Orthorhombic Li2NiInF7 from first principles

The starting structure is that of Na2MgAlF7 (Imma), with Mg replaced by Ni, Al replaced by In, and Na replaced by Li.

VASP relaxed the atoms and the lattice in PBE+U, with PBE PAW potentials (Li_sv, F, Ni_pv, In_d), a 520 eV cutoff, Gaussian smearing of 0.05 eV, U = 6.2 eV on Ni d and 4×4×4 k-points along the computed cell's own vectors. r2SCAN was run once at that geometry, with no U, from the same starting spins. The spins are collinear and spin–orbit coupling is left out, so no moment has an orbital part. An atom's moment is the part within a sphere round it, so the atoms' moments needn't add up to the cell's. In a test, such moments on V to Ni lay typically 0.2 to 0.4 μB from measured ordered moments. In a test, a search of spin orders like the one below ended with antiparallel spins for three in four known antiferromagnets, and with parallel ones for seven in eight ferromagnets.

Computing times, on virtual CPUs of a shared server
Method | k-points | Work | Runs | Total CPU time
PBE+U (VASP) | 4×4×4 | 1 cell of 22 atoms, relaxed | 5 | 4.4 h
r2SCAN (VASP) | 4×4×4 | 1 cell of 22 atoms, fixed geometry | 1 | 1.9 h
A total includes any relaxation, mostly from another method's geometry, and further runs for band edges, spin states, other properties or references, whose cells and meshes can differ.

A machine-learned potential finds that the relaxed structure, once disturbed, distorts and gains about 46 meV per atom or more. The PBE+U formation energy is against the pure elements, each relaxed by the same method but with no U on Ni. It includes the fitted corrections of Wang et al. (2021) that the Materials Project uses: −0.462 eV for each F and −2.541 eV for each Ni. In a test on known compounds, such values lay typically 0.05 eV per atom from measured enthalpies, and over 0.18 in one case of ten. It doesn't show whether the crystal is stable against other compounds.

Property | Method and value
Net spin moment of the 22-atom cell | PBE+U gives 0.00 μB, r2SCAN gives 0.00 μB
Formation energy | PBE+U gives −2.763 eV/atom
Volume | PBE+U gives 12.74 Å³ per atom

In PBE+U the state given has antiparallel spins that cancel, and a gap at the computed k-points. Its spins started with sizes of 3 μB on Ni. The crystal was first relaxed from a start with parallel spins, and one other pattern of signs was then tried at that geometry. That lay 14 meV per atom of Ni below the first state, so it was relaxed in its turn and is the one given. The first had parallel spins, with a net moment of 4.00 μB for this cell. An order that wasn't tried may lie lower. The relaxation kept the symmetry of the atoms and their starting spins. Any distortions of under 0.02 Å were then averaged out.

The crystal is orthorhombic (Imma). Its 22-atom cell in POSCAR format:
Li2NiInF7
1.0
-3.7831 5.2531 3.5247
3.7831 -5.2531 3.5247
3.7831 5.2531 -3.5247
Li F Ni In
4 14 2 2
Direct
0 0 0.5
0 0.5 0
0.5 0 0.5
0 0 0
0.435 0.185 0.25
0.565 0.815 0.75
0.1839 0.7702 0.4137
0.8161 0.2298 0.5863
0.8566 0.7702 0.0863
0.1434 0.2298 0.9137
0.8394 0.6805 0.5926
0.1606 0.7532 0.841
0.5878 0.6805 0.341
0.4122 0.7532 0.0926
0.4122 0.3195 0.659
0.5878 0.2468 0.9074
0.1606 0.3195 0.4074
0.8394 0.2468 0.159
0.5 0.5 0.5
0.5 0 0
0 0.5 0.5
0.5 0.5 0

Spin moments in μB, in the same order of atoms:
PBE+U: 0.00 0.00 0.00 0.00 0.00 0.00 0.00 0.00 0.00 0.00 0.02 −0.02 0.02 −0.02 0.02 −0.02 0.02 −0.02 1.83 −1.83 0.00 0.00
r2SCAN: 0.00 0.00 0.00 0.00 0.00 0.00 0.00 0.00 0.00 0.00 0.03 −0.03 0.03 −0.03 0.03 −0.03 0.03 −0.03 1.75 −1.75 0.00 0.00